Relaxed structures: Cd4SSe2Te

One point defect at a time was put into Cd4SSe2Te: Se vacancy (site 1 of 2); Cd-on-Se antisite (site 2 of 2); Cd vacancy (next to 3 S and 1 Se). The perfect cell has 32 atoms. Its lattice was held, and the atoms relaxed.

Cd4SSe2Te (P3m1), relaxed in PBE (VASP):
{"group": "P3m1", "cell": {"a": 4.413, "c": 14.417}, "sites": [["Cd", "1b", "1/3", "2/3", 0.5139], ["Cd", "1b", "1/3", "2/3", 0.9887], ["Cd", "1c", "2/3", "1/3", 0.2352], ["Cd", "1c", "2/3", "1/3", 0.7612], ["S", "1b", "1/3", "2/3", 0.8101], ["Se", "1c", "2/3", "1/3", 0.0495], ["Se", "1c", "2/3", "1/3", 0.5744], ["Te", "1b", "1/3", "2/3", 0.3153]]}

A neutral Se vacancy (site 1 of 2) in Cd4SSe2Te (P3m1), 32-atom cell, relaxed in PBE (VASP):
31
Lattice="8.8256 0 0 -4.4128 7.6432 0 0 0 14.4174" pbc="T T T"
Cd 2.263 6.361 0.114
Cd 0.052 2.527 0.211
Cd 4.429 2.557 0.221
Cd -2.178 6.382 0.188
S 2.284 6.359 2.708
S 0.17 2.474 2.831
S 4.499 2.562 2.81
S -2.109 6.363 2.784
Cd 6.731 1.253 3.447
Cd 0.107 5.047 3.45
Cd 4.466 5.148 3.57
Cd 2.409 1.202 3.665
Se 6.501 1.237 6.131
Se 0.075 5.217 6.143
Se 4.605 5.097 6.214
Cd 3.797 1.651 6.649
Cd -2.161 6.777 6.717
Cd 2.429 6.343 7.065
Cd -0.736 2.991 7.277
Te 4.357 2.557 9.582
Te -2.23 6.418 9.716
Te 2.177 6.383 9.919
Te -0.038 2.537 9.952
Cd 4.431 5.065 10.925
Cd 2.322 1.266 10.994
Cd 6.47 1.33 11.006
Cd -0.085 5.132 11.018
Se 4.472 5.077 13.647
Se 2.249 1.278 13.685
Se 6.636 1.296 13.715
Se 0.019 5.083 13.722

A neutral Cd-on-Se antisite (site 2 of 2) in Cd4SSe2Te (P3m1), 32-atom cell, relaxed in PBE (VASP):
{"group": "P3m1", "cell": {"a": 8.826, "c": 14.417}, "sites": [["Cd", "1a", 0, 0, 0.2419], ["Cd", "1a", 0, 0, 0.7209], ["Cd", "1a", 0, 0, 0.9283], ["Cd", "1b", "1/3", "2/3", 0.0161], ["Cd", "1b", "1/3", "2/3", 0.4849], ["Cd", "3d", 0.0092, 0.5046, 0.7722], ["Cd", "3d", 0.3353, 0.1677, 0.0134], ["Cd", "3d", 0.3361, 0.1681, 0.485], ["Cd", "3d", 0.5001, 0.0002, 0.2394], ["S", "1b", "1/3", "2/3", 0.1939], ["S", "3d", 0.3328, 0.1664, 0.1927], ["Se", "1a", 0, 0, 0.4296], ["Se", "3d", 0.0009, 0.5005, 0.4264], ["Se", "3d", 0.0016, 0.5008, 0.9552], ["Te", "1b", "1/3", "2/3", 0.6842], ["Te", "3d", 0.351, 0.1755, 0.6848]]}

A neutral Cd vacancy (next to 3 S and 1 Se) in Cd4SSe2Te (P3m1), 32-atom cell, spin-polarized, relaxed in PBE (VASP):
{"group": "P3m1", "cell": {"a": 8.826, "c": 14.417}, "sites": [["Cd", "1a", 0, 0, 0.7718], ["Cd", "1b", "1/3", "2/3", 0.0172], ["Cd", "1b", "1/3", "2/3", 0.4757], ["Cd", "3d", 0.0008, 0.5004, 0.7684], ["Cd", "3d", 0.3175, 0.1587, 0.4775], ["Cd", "3d", 0.3344, 0.1672, 0.0201], ["Cd", "3d", 0.5046, 0.0093, 0.2361], ["S", "1b", "1/3", "2/3", 0.1939], ["S", "3d", 0.3404, 0.1702, 0.1928], ["Se", "1a", 0, 0, 0.4074], ["Se", "1a", 0, 0, 0.9539], ["Se", "3d", 0.0002, 0.5001, 0.9512], ["Se", "3d", 0.5014, 0.0028, 0.4268], ["Te", "1b", "1/3", "2/3", 0.6812], ["Te", "3d", 0.3317, 0.1658, 0.6827]]}
